Trigonal RuZrCB from first principles

This crystal was modelled from RuZrCN (R3m; itself made from HfZrCN by substitution) by replacing N by B.

VASP relaxed the cell in PBEsol, with PBE PAW potentials (B, C, Zr_sv, Ru_pv), a 520 eV cutoff, Gaussian smearing of 0.1 eV. A copy was also relaxed with the machine-learned potential PET-OMAD-S.

Computing times, on virtual CPUs of a shared server
Method | k-points | One run
PBEsol (VASP) | 13×13×13 | 1.7 min on 1 CPU
TPSS (VASP) | 13×13×13 | 2.6 min on 2 CPUs
PET-OMAD-S | n/a | under 1 s on 1 CPU
One run is the wall time to compute the 4-atom cell from scratch, at fixed geometry with those k-points, plus any analysis of its bands, orbitals and charges, which differs between methods.

A machine-learned potential finds that this structure, once disturbed, distorts and gains at least 65 meV per atom. The formation energy's elemental references include diamond-cubic C. The plasma energy is the unscreened one, from the bands' slopes on the Fermi surface, which was sampled on a fine grid of its own, and not on the k-mesh. It is not the plasmon's energy, which is shifted by transitions between bands. Among metals that have been measured, Drude fits to optical data mostly come within 10% of such values for simple and noble metals. They are up to about 40% lower for transition metals and their compounds, and lower still for strongly correlated ones. The mean over directions is a root mean square, and can be far from the value in any one direction: here the values in the basal plane and along c differ by a factor of up to 1.6. The product ρλ of resistivity and mean free path follows from the Fermi surface alone, which was sampled on a fine grid of its own, and not on the k-mesh. It assumes one mean free path λ for all electrons, and gives neither ρ nor λ by itself. The smaller it is, the less resistivity a thin film's or wire's surfaces add. As a guide to real films it is rough: among metals that have been measured, fits to resistivity against thickness match it for some, and are larger for most, at times tenfold. The mean over directions is a harmonic one, and can be far from the value in any one direction: here the values in the basal plane and along c differ by a factor of up to 2.9.

The crystal is trigonal, R3m (No. 160, hexagonal axes), with a = 3.258 Å, c = 14.923 Å. Its sites are C 3a (0, 0, 0.2614); B 3a (0, 0, 0.7375); Zr 3a (0, 0, 0.5054); Ru 3a (0, 0, 0.9957).

At 0 K, PET-OMAD-S finds it unstable, with imaginary vibration in a supercell of 32 atoms (down to 202i cm⁻¹).

Formation energy (eV/atom): PBEsol gives −0.196, PET-OMAD-S gives −0.192
Volume per atom (Å³): PBEsol gives 11.43, PET-OMAD-S gives 11.38
Drude plasma energy (mean over directions), in eV: PBEsol gives 5.14
Resistivity times mean free path, ρλ (mean over directions), in 10⁻¹⁶ Ω m²: PBEsol gives 9.3

It has no band gap in PBEsol, and the states at the Fermi level are mainly Ru d.